Crystal record: Sb3RuSc2O9 (P-3m1)

This crystal was modelled from Bi3RuFe2O9 (P-3m1; itself made from BiFeO3 by substitution) by replacing Fe by Sc, then replacing Bi by Sb.

How was it computed?
Structure relaxed by r2SCAN in our DFT code. Relaxed separately: the hybrid HSE06 (our DFT code) and PBEsol (our DFT code).

Computing times, on virtual CPUs of a shared AMD EPYC server
Method | k-points | One run
r2SCAN (our DFT code) | 6×6×4 | 1.7 min on 1 CPU
r2SCAN (VASP) | 6×6×4 | not given
PBEsol (our DFT code) | 6×6×4 | 61 s on 1 CPU
r2SCAN (our DFT code, second run) | 6×6×4 | 1.9 min on 2 CPUs
HSEsol (our DFT code) | 6×6×4 | 64 s on 8 CPUs
HSE06 (our DFT code) | 6×6×4 | 70 s on 8 CPUs
HSE06 (VASP) | 4×4×3 | not given
PBEsol+DMFT (w2dynamics) | 8×8×6 | not given
One run is the wall time to compute the 15-atom cell from scratch, at fixed geometry with those k-points, plus any analysis of its bands, orbitals and charges, which differs between methods. DMFT's k-points and times are for primitive cells, which can have fewer atoms, and one run covers its bands and all the iterations of its loop.

A machine-learned potential finds that this structure, once disturbed, distorts and gains at least 290 meV per atom. r2SCAN tends to overstate a metal's moments. HSE06 tends to make a metal's bands too wide and its moments too large, so a GGA is often nearer to measurement. The density of states is a broadened average over interpolated bands, and can be 20% or more from the value at the Fermi level itself. The spins were started parallel, and another order may lie lower.

What does the calculation predict?
Method | Formation energy (eV/atom) | Spin moment per atom (μB) | Volume per atom (Å³) | Density of states within 0.4 eV of E_F (states/eV per atom)
r2SCAN | −1.677 | 0.09 | 13.19 | 0.29
HSE06 | −1.529 | 0.07 | 13.01 | 0.12
PBEsol | −1.641 | 0.08 | 12.91 | 0.34

It has no band gap in r2SCAN, and the states at the Fermi level are mainly Ru d and Sb p. It has none in HSEsol or HSE06 either. Dynamical mean-field theory (PBEsol+DMFT in w2dynamics; U = 4.8 eV and J = 0.62 eV on Ru d; a static U of 8 eV on O p and 2 eV on Sb p) describes the paramagnet at 600 K. Such results depend on U and J, and some true Mott insulators stay metals. The paramagnet is a metal whose quasiparticles are damped, so its mass enhancement is rough. It has a mass enhancement of 2.4 and unscreened d moments of up to 0.9 μB.

What is known of its stability?
At 0 K, the machine-learned potential MACE-MPA-0 finds it unstable, with imaginary vibration at the zone centre (down to 214i cm⁻¹).

Where are the atoms?
The crystal is trigonal (P-3m1). Its primitive cell in fractional coordinates:
a, b, c = 5.743, 5.743, 6.929 Å; α, β, γ = 90°, 90°, 120°
O 0.2975 0.1488 0.1828
O 0.8512 0.1488 0.1828
O 0.8512 0.7025 0.1828
O 0 0.5 0.5
O 0.5 0.5 0.5
O 0.5 0 0.5
O 0.7025 0.8512 0.8172
O 0.1488 0.8512 0.8172
O 0.1488 0.2975 0.8172
Sc 0.6667 0.3333 0.2752
Sc 0.3333 0.6667 0.7248
Ru 0 0 0
Sb 0.6667 0.3333 0.7132
Sb 0.3333 0.6667 0.2868
Sb 0 0 0.5